Tetragonal Ac2HfN2Se2 from first principles

Ac2HfN2Se2 was built from Ac2HfN2S2 (I4/mmm) by replacing S by Se.

Method
HSE06: hybrid DFT (VASP), gave the structure
r2SCAN: meta-GGA DFT (VASP), relaxed for itself
SevenNet-0: machine-learned potential, relaxed for itself
revTPSS: meta-GGA DFT (VASP), relaxed for itself

Computing times, on virtual CPUs of a shared Intel Xeon server
Method | k-points | One run
HSE06 (VASP) | 3×3×3 | 8.4 min on 4 CPUs
r2SCAN (VASP) | 6×6×6 | 3.4 min on 1 CPU
revTPSS (VASP) | 6×6×6 | 2.9 min on 2 CPUs
mBEEF (VASP) | 6×6×6 | 3.5 min on 1 CPU
revPBE0 (VASP) | 3×3×3 | 4.9 min on 4 CPUs
HSE06+BSE (VASP) | 7×7×7 | 77 min on 16 CPUs
SevenNet-0 | n/a | under 1 s on 1 CPU
One run is the wall time to compute the 7-atom cell from scratch, at fixed geometry with those k-points, plus any analysis of its bands, orbitals and charges, which differs between methods. Semilocal runs correct the energies, forces and stresses of HSE06 (VASP) for a coarse k-mesh, and a single run's time leaves them out. The time of a method with +BSE in its name includes its semilocal bands and screening, but not the run whose gap it borrows.

Spin-orbit coupling is left out of the properties listed below, though the crystal holds Ac. Optical values are for the mean permittivity over polarisations, from direct transitions, broadened by 0.1 eV or more, and lack excitons, local fields and phonons. They have a k-mesh of their own (10×10×10), which can leave them a few per cent off. For HSE06 they come from its own bands, often on a coarser mesh. The onset of absorption is not the band gap. In tests on known crystals, it was typically 23% too low in PBEsol and 8% too low in r2SCAN, but 9% too high with the hybrid HSE06. In tests on transparent crystals, the index at 589 nm was typically 11% too high in PBEsol and 6% too high in r2SCAN, and 3 or 4% off with the hybrid HSE06. In tests on known crystals, the index and extinction at 193 nm were typically 0.1 off, and at times 0.6. A method whose gap is too narrow can find absorption in a crystal that is really transparent at that wavelength. The HSE06 k-mesh is coarse, which can put its gap about 0.1 eV off.

Properties
Property | HSE06 | r2SCAN | SevenNet-0 | revTPSS
Band gap (eV) | 2.04 | 1.53 | n/a | 1.09
Formation energy (eV/atom) | −2.019 | −2.125 | −1.853 | −1.913
Volume per atom (Å³) | 21.15 | 21.39 | 21.25 | 21.18
Onset of strong absorption (10 per μm), in eV | 3.47 | 2.92 | n/a | n/a
Reflectance at 589 nm (%) | 23.7 | 24.8 | n/a | n/a
Refractive index at 589 nm | 2.90 | 2.97 | n/a | n/a
Extinction coefficient at 193 nm | 1.81 | 2.02 | n/a | n/a
Bulk modulus (GPa) | n/a | n/a | 102 | n/a
Harmonic-mean hole mass (m_e) | n/a | 0.37 | n/a | 0.33

In HSE06 the gap is nearly direct; the valence edge is mainly N p and Se p. revPBE0 typically makes a semiconductor's gap 0.6 eV too wide. The hybrid revPBE0 in the program VASP disagrees on the band gap, giving 2.81 eV. Excitons were added by the Bethe-Salpeter equation (HSE06+BSE, in VASP), on r2SCAN bands moved rigidly to the gap of HSE06. In tests, such excitons' binding energies lay 10 to 90% above those of published calculations. The ions are held still. In a polar crystal their screening weakens the real binding, at times severalfold if it is well under 1 eV. HSE06's gap is often 1 to 3 eV too narrow in a wide-gap crystal, and about 1 eV in a thin film, which puts the excitons too low by as much, and an index up to 15% too high. In HSE06+BSE, the lowest direct exciton's binding energy is 0.22 eV and the lowest bright exciton's energy is 1.82 eV. The binding energy counts from the smallest direct gap, and that exciton is bright.

Stability
At 0 K, PBEsol in the program VASP finds no imaginary vibration at the zone centre.

Structure
The crystal is tetragonal (I4/mmm). Its primitive cell in extended XYZ format, in Å:
7
Lattice="0 -4.3304 0 0 0 4.3304 -7.8941 2.1652 -2.1652" pbc="T T T"
N 0 0 2.165
N 0 -2.165 0
Se -5.131 -2.165 2.165
Se -2.763 0 0
Hf 0 0 0
Ac -1.806 -2.165 2.165
Ac -6.088 0 0